Relaxed structures: Ni6In2N

In Ni6In2N, a fraction x of the In atoms was replaced by Ga. Every composition used one cell of 9 atoms with 2 of these sites, and the atoms and the lattice relaxed.

Ni6In2N (Fm-3m), relaxed in PBEsol (VASP):
{"group": "Fm-3m", "cell": {"a": 7.503}, "sites": [["In", "8c", 0.25, 0.25, 0.25], ["N", "4a", 0, 0, 0], ["Ni", "24e", 0, 0, 0.2516]]}

Ni6In2N (Fm-3m), relaxed in vdW-DF3-opt1 (Quantum ESPRESSO):
{"group": "Fm-3m", "cell": {"a": 7.514}, "sites": [["In", "8c", 0.25, 0.25, 0.25], ["N", "4a", 0, 0, 0], ["Ni", "24e", 0, 0, 0.2522]]}

Ni6InGaN (F-43m), relaxed in PBEsol (VASP):
{"group": "F-43m", "cell": {"a": 7.384}, "sites": [["Ga", "4d", 0.25, 0.25, 0.75], ["In", "4c", 0.25, 0.25, 0.25], ["N", "4a", 0, 0, 0], ["Ni", "24f", 0, 0, 0.2532]]}

Ni6InGaN (F-43m), relaxed in vdW-DF3-opt1 (Quantum ESPRESSO):
{"group": "F-43m", "cell": {"a": 7.396}, "sites": [["Ga", "4d", 0.25, 0.25, 0.75], ["In", "4c", 0.25, 0.25, 0.25], ["N", "4a", 0, 0, 0], ["Ni", "24f", 0, 0, 0.2537]]}

Ni6Ga2N (Fm-3m), relaxed in PBEsol (VASP):
{"group": "Fm-3m", "cell": {"a": 7.254}, "sites": [["Ga", "8c", 0.25, 0.25, 0.25], ["N", "4a", 0, 0, 0], ["Ni", "24e", 0, 0, 0.2545]]}

Ni6Ga2N (Fm-3m), relaxed in vdW-DF3-opt1 (Quantum ESPRESSO):
{"group": "Fm-3m", "cell": {"a": 7.267}, "sites": [["Ga", "8c", 0.25, 0.25, 0.25], ["N", "4a", 0, 0, 0], ["Ni", "24e", 0, 0, 0.255]]}
